Relaxed structures: Pt2TiAl6

In Pt2TiAl6, one Al atom in 24 (4-fold site) was replaced by Zn, Cd or Pb. All runs used one cell of 36 atoms, in which the atoms and the lattice relaxed.

Pt2TiAl6 (C2/m), relaxed in PBE:
{"group": "C2/m", "cell": {"a": 5.8, "b": 5.811, "c": 10.35, "beta": 106.22}, "sites": [["Al", "4h", 0, 0.2499, 0.5], ["Al", "8j", 0.1555, 0.2505, 0.8112], ["Pt", "4i", 0.1751, 0.5, 0.3497], ["Ti", "2a", 0, 0, 0]]}

Zn substituting for Al (4-fold site) in Pt2TiAl6 (C2/m), 1 in 24, relaxed in PBE:
36
Lattice="0.0103 -8.1936 -0.0019 8.1936 -0.0103 0.0019 -2.0435 -2.0435 9.9753" pbc="T T T"
Ti 4.091 -8.183 -0.001
Ti 0.007 -4.099 -0.001
Ti 4.102 -4.117 0.004
Al 2.057 -8.192 1.901
Al 6.154 -8.195 1.865
Al 4.088 -6.15 1.894
Al 0.031 -6.147 1.883
Al 2.054 -4.099 1.888
Al 6.15 -4.103 1.89
Al 0.026 -2.051 1.88
Al 4.082 -2.055 1.873
Pt 6.157 -6.184 3.445
Pt 6.148 -2.019 3.439
Pt 2.058 -6.139 3.508
Pt 2.054 -2.057 3.504
Al 2.061 -8.196 4.987
Al 6.156 -8.201 4.975
Al -0.014 -6.121 4.987
Al 4.129 -6.125 4.99
Al 2.055 -4.098 5
Zn 6.15 -4.102 4.989
Al -0.021 -2.071 4.985
Al 4.123 -2.075 4.989
Pt 0.004 -8.193 6.465
Pt 4.115 -8.2 6.471
Pt 0.038 -4.098 6.531
Pt 4.067 -4.1 6.539
Al 2.057 -8.192 8.072
Al 6.157 -8.199 8.087
Al 0.011 -6.167 8.09
Al 4.11 -6.171 8.095
Al 2.05 -4.095 8.11
Al 6.151 -4.102 8.087
Al 0.005 -2.029 8.081
Al 4.103 -2.033 8.105
Ti -2.028 -2.043 9.971

Cd substituting for Al (4-fold site) in Pt2TiAl6 (C2/m), 1 in 24, relaxed in PBE:
36
Lattice="0.0114 -8.2402 0 8.2402 -0.0114 0 -2.0572 -2.0572 9.966" pbc="T T T"
Ti 4.082 -8.196 0
Ti 4.124 -4.176 0.025
Ti 0.01 -4.124 0
Al 6.199 -8.24 1.773
Al 4.092 -2.064 1.846
Al 2.064 -8.238 1.908
Al 0.043 -6.186 1.872
Al 4.1 -6.189 1.912
Al 2.061 -4.126 1.892
Al 6.193 -4.13 1.887
Al 0.035 -2.06 1.864
Pt 6.195 -6.305 3.389
Pt 6.179 -1.948 3.37
Pt 2.068 -6.179 3.507
Pt 2.067 -2.066 3.491
Al 6.189 -8.252 4.994
Al 2.074 -8.246 4.983
Al 0.003 -6.175 4.983
Al 4.132 -6.181 4.995
Al 2.069 -4.12 4.972
Cd 6.179 -4.122 4.983
Al -0.002 -2.064 4.971
Al 4.125 -2.068 4.983
Pt 0.007 -8.239 6.459
Pt 4.135 -8.25 6.475
Pt 0.122 -4.126 6.577
Pt 4.005 -4.122 6.596
Al 2.066 -8.235 8.058
Al 6.195 -8.244 8.074
Al 0.014 -6.215 8.094
Al 4.128 -6.218 8.102
Al 6.187 -4.136 8.079
Al 0.006 -2.031 8.054
Al 4.121 -2.035 8.12
Al 2.057 -4.131 8.193
Ti -2.007 -2.055 9.941

Pb substituting for Al (4-fold site) in Pt2TiAl6 (C2/m), 1 in 24, relaxed in PBE:
36
Lattice="0.008 -8.2981 -0.0003 8.2981 -0.008 0.0003 -2.0722 -2.0722 9.9209" pbc="T T T"
Ti 4.111 -8.256 0
Ti 0.03 -4.175 0
Ti 4.122 -4.203 0.028
Al 6.243 -8.297 1.763
Al 6.233 -4.156 1.8
Al 0.021 -2.064 1.832
Al 4.134 -2.073 1.836
Al 2.074 -8.295 1.883
Al 0.027 -6.233 1.87
Al 4.141 -6.239 1.895
Al 2.066 -4.152 1.895
Pt 6.234 -6.364 3.381
Pt 6.224 -1.947 3.355
Pt 2.083 -6.224 3.476
Pt 2.08 -2.075 3.456
Al 2.085 -4.146 4.941
Al 0.043 -2.033 4.942
Al 2.085 -8.303 4.96
Al 6.227 -8.311 4.98
Al 0.046 -6.263 4.96
Al 4.114 -6.268 4.979
Pb 6.221 -4.148 4.961
Al 4.108 -2.035 4.961
Pt 0.006 -8.301 6.444
Pt 4.156 -8.305 6.465
Pt 0.139 -4.153 6.539
Pt 4.019 -4.152 6.566
Al 2.077 -8.291 8.037
Al 6.232 -8.291 8.026
Al 0.014 -2.06 8.026
Al 0.016 -6.244 8.05
Al 4.145 -6.246 8.089
Al 6.229 -4.16 8.121
Al 4.145 -2.062 8.085
Al 2.072 -4.163 8.158
Ti -2.015 -10.34 9.893
